Relaxed structures: YWN3

A uniaxial stress strained YWN3 along [11-20]. Positive strain is tensile. Indices refer to the conventional cell of the ordered crystal (R3c). The atoms and the rest of the lattice relaxed, so that the only stress is the imposed one.

YWN3 (R3c), relaxed in rev-vdW-DF2 (CP2K):
{"group": "R3c", "cell": {"a": 5.553, "c": 13.594}, "sites": [["N", "18b", 0.0039, 0.4205, 0.0306], ["W", "6a", 0, 0, 0.2606], ["Y", "6a", 0, 0, 0.0045]]}

YWN3 (R3c), -1% uniaxial strain along [11-20], relaxed in r2SCAN (our DFT code):
{"group": "Cc", "cell": {"a": 9.67, "b": 5.489, "c": 5.563, "beta": 124.2}, "sites": [["N", "4a", 0.0069, 0.0466, 0.4024], ["N", "4a", 0.2174, 0.3322, 0.908], ["N", "4a", 0.4235, 0.0365, 0.3997], ["W", "4a", 0.4941, 0.2487, 0.2209], ["Y", "4a", 0.2512, 0.2457, 0.4984]]}

YWN3 (R3c), -1% uniaxial strain along [11-20], relaxed in PBEsol (our DFT code):
{"group": "Cc", "cell": {"a": 9.625, "b": 5.468, "c": 5.521, "beta": 124.63}, "sites": [["N", "4a", 0.0758, 0.0364, 0.5967], ["N", "4a", 0.28, 0.332, 0.0896], ["N", "4a", 0.4927, 0.0482, 0.596], ["W", "4a", 0.0078, 0.2488, 0.7833], ["Y", "4a", 0.2506, 0.2464, 0.5052]]}

YWN3 (R3c), -1% uniaxial strain along [11-20], relaxed in rev-vdW-DF2 (CP2K):
{"group": "Cc", "cell": {"a": 9.671, "b": 5.497, "c": 5.537, "beta": 124.87}, "sites": [["N", "4a", 0.0738, 0.0366, 0.5942], ["N", "4a", 0.2797, 0.3305, 0.0883], ["N", "4a", 0.4923, 0.0463, 0.5937], ["W", "4a", 0.0079, 0.2489, 0.7823], ["Y", "4a", 0.2531, 0.2468, 0.5122]]}

YWN3 (R3c), -2% uniaxial strain along [11-20], relaxed in r2SCAN (our DFT code):
{"group": "Cc", "cell": {"a": 9.727, "b": 5.433, "c": 5.552, "beta": 123.79}, "sites": [["N", "4a", 0.0773, 0.0362, 0.6009], ["N", "4a", 0.2837, 0.3313, 0.0903], ["N", "4a", 0.4942, 0.0494, 0.5994], ["W", "4a", 0.0039, 0.2479, 0.7798], ["Y", "4a", 0.2478, 0.2432, 0.5003]]}

YWN3 (R3c), -2% uniaxial strain along [11-20], relaxed in PBEsol (our DFT code):
{"group": "Cc", "cell": {"a": 9.676, "b": 5.413, "c": 5.517, "beta": 124.31}, "sites": [["N", "4a", 0.0764, 0.0368, 0.597], ["N", "4a", 0.2807, 0.3306, 0.0878], ["N", "4a", 0.494, 0.0511, 0.5983], ["W", "4a", 0.0059, 0.2481, 0.7839], ["Y", "4a", 0.2498, 0.2441, 0.5037]]}

YWN3 (R3c), -2% uniaxial strain along [11-20], relaxed in rev-vdW-DF2 (CP2K):
{"group": "Cc", "cell": {"a": 9.722, "b": 5.442, "c": 5.533, "beta": 124.54}, "sites": [["N", "4a", 0.0743, 0.0369, 0.5943], ["N", "4a", 0.2804, 0.3289, 0.0863], ["N", "4a", 0.4939, 0.0494, 0.5966], ["W", "4a", 0.0061, 0.2482, 0.7829], ["Y", "4a", 0.2522, 0.2445, 0.5106]]}

YWN3 (R3c), -3% uniaxial strain along [11-20], relaxed in r2SCAN (our DFT code):
{"group": "Cc", "cell": {"a": 9.784, "b": 5.378, "c": 5.548, "beta": 123.45}, "sites": [["N", "4a", 0.0777, 0.0366, 0.6008], ["N", "4a", 0.2847, 0.3304, 0.0897], ["N", "4a", 0.4952, 0.0519, 0.6011], ["W", "4a", 0.0024, 0.2473, 0.7804], ["Y", "4a", 0.247, 0.241, 0.4986]]}

YWN3 (R3c), -3% uniaxial strain along [11-20], relaxed in PBEsol (our DFT code):
{"group": "Cc", "cell": {"a": 9.728, "b": 5.357, "c": 5.518, "beta": 124.04}, "sites": [["N", "4a", 0.0767, 0.0378, 0.5965], ["N", "4a", 0.2814, 0.3291, 0.0871], ["N", "4a", 0.4951, 0.0537, 0.6007], ["W", "4a", 0.0045, 0.2475, 0.7845], ["Y", "4a", 0.2492, 0.242, 0.5019]]}

YWN3 (R3c), -3% uniaxial strain along [11-20], relaxed in rev-vdW-DF2 (CP2K):
{"group": "Cc", "cell": {"a": 9.773, "b": 5.386, "c": 5.533, "beta": 124.27}, "sites": [["N", "4a", 0.0747, 0.0378, 0.594], ["N", "4a", 0.2811, 0.3274, 0.0855], ["N", "4a", 0.4951, 0.0521, 0.599], ["W", "4a", 0.0046, 0.2476, 0.7835], ["Y", "4a", 0.2515, 0.2425, 0.5088]]}

YWN3 (R3c), -3% uniaxial strain along [11-20], other dimensions held, relaxed in r2SCAN (our DFT code):
{"group": "Cc", "cell": {"a": 9.603, "b": 5.378, "c": 5.598, "beta": 124.88}, "sites": [["N", "4a", 0.0742, 0.0389, 0.5947], ["N", "4a", 0.2798, 0.3295, 0.0939], ["N", "4a", 0.4935, 0.0489, 0.5978], ["W", "4a", 0.0081, 0.2491, 0.7807], ["Y", "4a", 0.2512, 0.2457, 0.5036]]}

YWN3 (R3c), -3% uniaxial strain along [11-20], other dimensions held, relaxed in PBEsol (our DFT code):
{"group": "Cc", "cell": {"a": 9.566, "b": 5.357, "c": 5.541, "beta": 125.13}, "sites": [["N", "4a", 0.074, 0.039, 0.5914], ["N", "4a", 0.2779, 0.3297, 0.0913], ["N", "4a", 0.4932, 0.0509, 0.5962], ["W", "4a", 0.0092, 0.249, 0.7848], ["Y", "4a", 0.2526, 0.2459, 0.507]]}

YWN3 (R3c), -3% uniaxial strain along [11-20], other dimensions held, relaxed in rev-vdW-DF2 (CP2K):
{"group": "Cc", "cell": {"a": 9.615, "b": 5.386, "c": 5.551, "beta": 125.25}, "sites": [["N", "4a", 0.0066, 0.4506, 0.108], ["N", "4a", 0.2223, 0.1724, 0.0337], ["N", "4a", 0.4281, 0.4611, 0.9449], ["W", "4a", 0.491, 0.251, 0.2659], ["Y", "4a", 0.2452, 0.2538, 0.5044]]}
